Monoclinic Co2CuAl5 from first principles

Co2CuAl5 was derived from Ni2CuAl5 (Pm; itself made from Al by substitution) by replacing Ni by Co.

Method
We optimised the atoms and lattice with plane-wave PBEsol in VASP, keeping the symmetry.

Computing times, on virtual CPUs of a shared server
Method | k-points | One run
PBEsol (VASP) | 8×12×4 | 3 min on 1 CPU
rSCAN (VASP) | 8×12×4 | 3.3 min on 8 CPUs
One run is the wall time to compute the 8-atom cell from scratch, at fixed geometry with those k-points, plus any analysis of its bands, orbitals and charges, which differs between methods.

The density of states is a broadened average over interpolated bands, and can be 20% or more from the value at the Fermi level itself. The properties listed below are for a state with no moment on Co.

Structure
data_Co2CuAl5
_symmetry_space_group_name_H-M 'Pm'
_symmetry_Int_Tables_number 6
_cell_length_a 4.341
_cell_length_b 2.808
_cell_length_c 8.728
_cell_angle_alpha 90
_cell_angle_beta 102.98
_cell_angle_gamma 90
loop_
_atom_site_label
_atom_site_fract_x
_atom_site_fract_y
_atom_site_fract_z
Al1 0.0061 0 0.0121
Al2 0.7069 0.5 0.7304
Al3 0.3443 0.5 0.2687
Al4 0.2262 0 0.7542
Al5 0.9386 0.5 0.4771
Co1 0.432 0 0.5054
Co2 0.831 0 0.251
Cu1 0.5149 0.5 0.001

Properties
Property | PBEsol
Formation energy (eV/atom) | −0.270
Volume per atom (Å³) | 12.96
Density of states at E_F (states/eV per atom) | 0.38

It has no band gap in PBEsol, and the states at the Fermi level are mainly Co d. The machine-learned potential SevenNet-0 has no result, as it relaxes the parent to another structure.